Relaxed structures: CdCO3

In CdCO3, a fraction x of the Cd atoms was replaced by Zn. Every composition used one cell of 10 atoms with 2 of these sites, and the atoms and the lattice relaxed.

CdCO3 (R-3c), relaxed in PBE+D3(BJ) (SIESTA):
{"group": "R-3c", "cell": {"a": 5.017, "c": 16.198}, "sites": [["C", "6a", 0, 0, 0.25], ["Cd", "6b", 0, 0, 0], ["O", "18e", 0, 0.2606, 0.25]]}

ZnCdC2O6 (R-3), relaxed in PBEsol (VASP):
{"group": "R-3", "cell": {"a": 4.804, "c": 15.549}, "sites": [["C", "6c", 0, 0, 0.2446], ["Cd", "3a", 0, 0, 0], ["O", "18f", 0.0231, 0.2802, 0.2453], ["Zn", "3b", 0, 0, 0.5]]}

ZnCdC2O6 (R-3), relaxed in PBE+D3(BJ) (SIESTA):
{"group": "R-3", "cell": {"a": 4.856, "c": 15.585}, "sites": [["C", "6c", 0, 0, 0.2446], ["Cd", "3a", 0, 0, 0], ["O", "18f", 0.024, 0.2802, 0.2456], ["Zn", "3b", 0, 0, 0.5]]}

ZnCO3 (R-3c), relaxed in PBE+D3(BJ) (SIESTA):
{"group": "R-3c", "cell": {"a": 4.709, "c": 14.931}, "sites": [["C", "6a", 0, 0, 0.25], ["O", "18e", 0, 0.2771, 0.25], ["Zn", "6b", 0, 0, 0]]}
